Relaxed structures: InGaZnO4

Biaxial strain was applied to InGaZnO4 in the (0001) plane. Positive strain is tensile. Indices refer to the conventional cell of the ordered crystal (R3m). The atoms and the rest of the lattice relaxed, so that the only stress is the imposed one.

InGaZnO4 (R3m), -1.6% biaxial strain in the (0001) plane, relaxed in PBE:
{"group": "R3m", "cell": {"a": 3.302, "c": 26.497}, "sites": [["Ga", "3a", 0, 0, 0.7871], ["In", "3a", 0, 0, 0.0032], ["O", "3a", 0, 0, 0.1206], ["O", "3a", 0, 0, 0.2949], ["O", "3a", 0, 0, 0.7116], ["O", "3a", 0, 0, 0.8629], ["Zn", "3a", 0, 0, 0.2197]]}

InGaZnO4 (R3m), -0.8% biaxial strain in the (0001) plane, relaxed in PBE:
{"group": "R3m", "cell": {"a": 3.329, "c": 26.305}, "sites": [["Ga", "3a", 0, 0, 0.787], ["In", "3a", 0, 0, 0.0032], ["O", "3a", 0, 0, 0.1208], ["O", "3a", 0, 0, 0.2951], ["O", "3a", 0, 0, 0.7114], ["O", "3a", 0, 0, 0.8632], ["Zn", "3a", 0, 0, 0.2193]]}

InGaZnO4 (R3m), +0.8% biaxial strain in the (0001) plane, relaxed in PBE:
{"group": "R3m", "cell": {"a": 3.383, "c": 25.912}, "sites": [["Ga", "3a", 0, 0, 0.7871], ["In", "3a", 0, 0, 0.003], ["O", "3a", 0, 0, 0.1213], ["O", "3a", 0, 0, 0.2955], ["O", "3a", 0, 0, 0.711], ["O", "3a", 0, 0, 0.8638], ["Zn", "3a", 0, 0, 0.2183]]}

InGaZnO4 (R3m), +1.6% biaxial strain in the (0001) plane, relaxed in PBE:
{"group": "R3m", "cell": {"a": 3.41, "c": 25.713}, "sites": [["Ga", "3a", 0, 0, 0.2129], ["In", "3a", 0, 0, 0.9971], ["O", "3a", 0, 0, 0.1359], ["O", "3a", 0, 0, 0.2891], ["O", "3a", 0, 0, 0.7043], ["O", "3a", 0, 0, 0.8785], ["Zn", "3a", 0, 0, 0.7821]]}

InGaZnO4 (R3m), +1.6% biaxial strain in the (0001) plane, other dimensions held, relaxed in PBE:
{"group": "R3m", "cell": {"a": 3.41, "c": 26.11}, "sites": [["Ga", "3a", 0, 0, 0.213], ["In", "3a", 0, 0, 0.9969], ["O", "3a", 0, 0, 0.1364], ["O", "3a", 0, 0, 0.289], ["O", "3a", 0, 0, 0.7044], ["O", "3a", 0, 0, 0.8787], ["Zn", "3a", 0, 0, 0.7817]]}
